Relaxed structures: MgZnS2

In MgZnS2, a fraction x of the Zn atoms was replaced by Cd. Every composition used one cell of 8 atoms with 2 of these sites, and the atoms and the lattice relaxed.

MgZnS2 (Cm), relaxed in PBEsol (VASP):
{"group": "Cm", "cell": {"a": 12.9, "b": 3.88, "c": 6.759, "beta": 99.84}, "sites": [["Mg", "2a", 0.0005, 0, 0.001], ["Mg", "2a", 0.2464, 0, 0.7395], ["S", "2a", 0.178, 0.5, 0.5437], ["S", "2a", 0.1923, 0, 0.0689], ["S", "2a", 0.4321, 0.5, 0.3172], ["S", "2a", 0.4378, 0, 0.8001], ["Zn", "2a", 0.2488, 0.5, 0.2492], ["Zn", "2a", 0.4948, 0, 0.4921]]}

MgZnS2 (Cm), relaxed in r2SCAN (GPAW):
{"group": "Cm", "cell": {"a": 12.941, "b": 3.894, "c": 6.776, "beta": 99.88}, "sites": [["Mg", "2a", 0.0003, 0, 0.0004], ["Mg", "2a", 0.2464, 0, 0.7398], ["S", "2a", 0.1783, 0.5, 0.5444], ["S", "2a", 0.1919, 0, 0.0685], ["S", "2a", 0.4323, 0.5, 0.3167], ["S", "2a", 0.4376, 0, 0.8004], ["Zn", "2a", 0.2488, 0.5, 0.2492], ["Zn", "2a", 0.4948, 0, 0.4923]]}

Mg2ZnCdS4 (Cm), relaxed in PBEsol (VASP):
{"group": "Cm", "cell": {"a": 13.221, "b": 3.97, "c": 6.873, "beta": 100.11}, "sites": [["Cd", "2a", 0.4968, 0, 0.4928], ["Mg", "2a", 0.0006, 0, 0.9998], ["Mg", "2a", 0.2491, 0, 0.7467], ["S", "2a", 0.1885, 0, 0.0681], ["S", "2a", 0.1906, 0.5, 0.549], ["S", "2a", 0.4237, 0.5, 0.2949], ["S", "2a", 0.4361, 0, 0.8178], ["Zn", "2a", 0.2452, 0.5, 0.2425]]}

Mg2ZnCdS4 (Cm), relaxed in r2SCAN (GPAW):
{"group": "Cm", "cell": {"a": 13.269, "b": 3.984, "c": 6.903, "beta": 100.05}, "sites": [["Cd", "2a", 0.0031, 0.5, 0.5075], ["Mg", "2a", 0.2506, 0.5, 0.2526], ["Mg", "2a", 0.4999, 0.5, 0.0008], ["S", "2a", 0.0639, 0.5, 0.182], ["S", "2a", 0.0764, 0, 0.7062], ["S", "2a", 0.3087, 0, 0.4498], ["S", "2a", 0.3122, 0.5, 0.9323], ["Zn", "2a", 0.2548, 0, 0.7571]]}

MgCdS2 (Cm), relaxed in PBEsol (VASP):
{"group": "Cm", "cell": {"a": 13.468, "b": 4.07, "c": 7.003, "beta": 100.22}, "sites": [["Cd", "2a", 0.2463, 0.5, 0.2415], ["Cd", "2a", 0.4989, 0, 0.5007], ["Mg", "2a", 0.2488, 0, 0.7451], ["Mg", "2a", 0.4963, 0.5, 0.9926], ["S", "2a", 0.1804, 0, 0.046], ["S", "2a", 0.1898, 0.5, 0.5665], ["S", "2a", 0.4332, 0, 0.817], ["S", "2a", 0.4368, 0.5, 0.3022]]}
